Computed properties of Ag2YPS4 (C2/m)

Ag2YPS4 was derived from Ag2BiAsS4 (C2/m; itself made from AgBiSe2 by substitution) by replacing As by P, then replacing Bi by Y.

The geometry is from PBEsol (VASP, 450 eV cutoff) under symmetry constraints. Values from the machine-learned potential PET-OMAD-S follow a separate relaxation.

Computing times, on virtual CPUs of a shared server
Method | k-points | One run
PBEsol (VASP) | 11×11×6 | 3.5 min on 4 CPUs
PET-OMAD-S | n/a | under 1 s on 1 CPU
One run is the wall time to compute the 8-atom cell from scratch, at fixed geometry with those k-points, plus any analysis of its bands, orbitals and charges, which differs between methods.

A machine-learned potential finds that this structure, once disturbed, distorts and gains at least 94 meV per atom. The formation energy's elemental references include orthorhombic P and the S8 molecule.

data_Ag2YPS4
_symmetry_space_group_name_H-M 'C2/m'
_symmetry_Int_Tables_number 12
_cell_length_a 12.006
_cell_length_b 3.767
_cell_length_c 6.654
_cell_angle_alpha 90
_cell_angle_beta 102.21
_cell_angle_gamma 90
loop_
_atom_site_label
_atom_site_fract_x
_atom_site_fract_y
_atom_site_fract_z
S1 0.6212 0 0.3486
S2 0.8861 0 0.1017
P1 0 0.5 0
Ag1 0.268 0 0.2568
Y1 0 0 0.5

Y has 6 S at 2.70 to 2.71 Å; Ag has 6 S at 2.68 to 2.74 Å; P has 6 S at 2.46 to 2.50 Å.

Property | PBEsol | PET-OMAD-S
Formation energy (eV/atom) | −0.644 | −0.651
Volume per atom (Å³) | 18.38 | 18.47
Bulk modulus (GPa) | n/a | 77

It has no band gap in PBEsol.

At 0 K, PET-OMAD-S finds it unstable, with imaginary vibration at the zone centre (down to 229i cm⁻¹).